Pd3TeS2Se3 (P3m1)

This crystal was derived from Pt3TeS2Se3 (P3m1; itself made from PtSe2 by substitution) by replacing Pt by Pd.

Structure relaxed by r2SCAN+D3(BJ) in our DFT code. Relaxed separately: the hybrid HSE06+D3(BJ) (our DFT code) and rVV10 (our DFT code).

Computing times, on virtual CPUs of a shared Intel Xeon server
Method | k-points | One run
r2SCAN+D3(BJ) (our DFT code) | 9×9×2 | 98 s on 1 CPU
rVV10 (our DFT code) | 9×9×2 | 44 s on 1 CPU
MGGAC (VASP) | 9×9×2 | not given
r2SCAN+rVV10 (VASP) | 9×9×2 | not given
HSE06+D3(BJ) (our DFT code) | 9×9×2 | 2 min on 4 CPUs
One run is the wall time to compute the 9-atom cell from scratch, at fixed geometry with those k-points, plus any analysis of its bands, orbitals and charges, which differs between methods.

The formation energy's elemental references include the S8 molecule. HSE06+D3(BJ) (our DFT code): In tests on layered crystals, this functional made a layer's own lattice about 1% too small, and put the layers about 3% too close. HSE06+D3(BJ) tends to make a metal's bands too wide and its moments too large, so a GGA is often nearer to measurement. The density of states is a broadened average over interpolated bands, and can be 20% or more from the value at the Fermi level itself.

Formation energy (eV/atom): r2SCAN+D3(BJ) gives −0.297, HSE06+D3(BJ) gives −0.323, rVV10 gives −0.258
Volume per atom (Å³): r2SCAN+D3(BJ) gives 19.48, HSE06+D3(BJ) gives 18.31, rVV10 gives 20.78
Bulk modulus (GPa): rVV10 gives 62
Density of states at E_F (states/eV per atom): r2SCAN+D3(BJ) gives 0.41, HSE06+D3(BJ) gives 0.32, rVV10 gives 0.49
Shear modulus (GPa): rVV10 gives 23
Highest phonon at Γ (cm⁻¹): r2SCAN+D3(BJ) gives 294, rVV10 gives 266

It has no band gap in r2SCAN+D3(BJ), and the states at the Fermi level are mainly Se p, Pd d and S p. It has none in HSE06+D3(BJ) either.

At 0 K, r2SCAN+D3(BJ) finds no imaginary vibration at the zone centre.

Trigonal, P3m1 (No. 156), with a = 3.740 Å, c = 14.472 Å
S 1a (0, 0, 0.2556), 1c (2/3, 1/3, 0.4136)
Se 1c (2/3, 1/3, 0.1073), 1a (0, 0, 0.5639), 1c (2/3, 1/3, 0.7437)
Te 1a (0, 0, 0.9122)
Pd 1b (1/3, 2/3, 0.0153), 1b (1/3, 2/3, 0.3345), 1b (1/3, 2/3, 0.6539)